Relaxed structures: CoNi2S4

In CoNi2S4, one Co atom in 4 was replaced by Fe, Ag or Bi. All runs used one cell of 28 atoms, in which the atoms and the lattice relaxed.

Fe substituting for Co in CoNi2S4 (I41/amd), 1 in 4, relaxed in PBE (Quantum ESPRESSO) (doubtful):
{"group": "P-4m2", "cell": {"a": 6.64, "c": 9.376}, "sites": [["Co", "1b", 0.5, 0.5, 0], ["Co", "2g", 0, 0.5, 0.7502], ["Fe", "1d", 0, 0, 0.5], ["Ni", "4j", 0, 0.2502, 0.125], ["Ni", "4k", 0.2503, 0.5, 0.3752], ["S", "4j", 0, 0.2369, 0.8803], ["S", "4j", 0, 0.2601, 0.3711], ["S", "4k", 0.2372, 0.5, 0.1313], ["S", "4k", 0.262, 0.5, 0.6191]]}

Ag substituting for Co in CoNi2S4 (I41/amd), 1 in 4, relaxed in PBE (Quantum ESPRESSO):
{"group": "P-4m2", "cell": {"a": 6.713, "c": 9.568}, "sites": [["Ag", "1d", 0, 0, 0.5], ["Co", "1b", 0.5, 0.5, 0], ["Co", "2g", 0, 0.5, 0.7495], ["Ni", "4j", 0, 0.2542, 0.1163], ["Ni", "4k", 0.2563, 0.5, 0.3683], ["S", "4j", 0, 0.2376, 0.8799], ["S", "4j", 0, 0.2877, 0.3486], ["S", "4k", 0.2406, 0.5, 0.1235], ["S", "4k", 0.2633, 0.5, 0.6168]]}

Bi substituting for Co in CoNi2S4 (I41/amd), 1 in 4, spin-polarized, relaxed in PBE (Quantum ESPRESSO):
{"group": "P-4m2", "cell": {"a": 6.79, "c": 9.752}, "sites": [["Bi", "1d", 0, 0, 0.5], ["Co", "1b", 0.5, 0.5, 0], ["Co", "2g", 0, 0.5, 0.7484], ["Ni", "4j", 0, 0.2557, 0.1105], ["Ni", "4k", 0.2613, 0.5, 0.3661], ["S", "4j", 0, 0.2377, 0.8792], ["S", "4j", 0, 0.3017, 0.3366], ["S", "4k", 0.2414, 0.5, 0.1188], ["S", "4k", 0.263, 0.5, 0.6172]]}
